Relaxed structures: TlBiS2

Hydrostatic pressure was applied to TlBiS2. The atoms and the lattice relaxed at each pressure.

TlBiS2 (R-3m), relaxed in BLYP (SIESTA):
{"group": "R-3m", "cell": {"a": 4.283, "c": 22.677}, "sites": [["Bi", "3a", 0, 0, 0], ["S", "6c", 0, 0, 0.2631], ["Tl", "3b", 0, 0, 0.5]]}

TlBiS2 (R-3m), at 0.5 GPa, relaxed in BLYP (SIESTA):
{"group": "R-3m", "cell": {"a": 4.266, "c": 22.564}, "sites": [["Bi", "3a", 0, 0, 0], ["S", "6c", 0, 0, 0.2627], ["Tl", "3b", 0, 0, 0.5]]}

TlBiS2 (R-3m), at 1 GPa, relaxed in BLYP (SIESTA):
{"group": "R-3m", "cell": {"a": 4.251, "c": 22.45}, "sites": [["Bi", "3a", 0, 0, 0], ["S", "6c", 0, 0, 0.2624], ["Tl", "3b", 0, 0, 0.5]]}

TlBiS2 (R-3m), at 1.5 GPa, relaxed in r2SCAN (VASP):
{"group": "R-3m", "cell": {"a": 4.084, "c": 21.992}, "sites": [["Bi", "3a", 0, 0, 0], ["S", "6c", 0, 0, 0.2621], ["Tl", "3b", 0, 0, 0.5]]}

TlBiS2 (R-3m), at 1.5 GPa, relaxed in BLYP (SIESTA):
{"group": "R-3m", "cell": {"a": 4.238, "c": 22.344}, "sites": [["Bi", "3a", 0, 0, 0], ["S", "6c", 0, 0, 0.262], ["Tl", "3b", 0, 0, 0.5]]}

TlBiS2 (R-3m), at 2 GPa, relaxed in BLYP (SIESTA):
{"group": "R-3m", "cell": {"a": 4.224, "c": 22.252}, "sites": [["Bi", "3a", 0, 0, 0], ["S", "6c", 0, 0, 0.2617], ["Tl", "3b", 0, 0, 0.5]]}
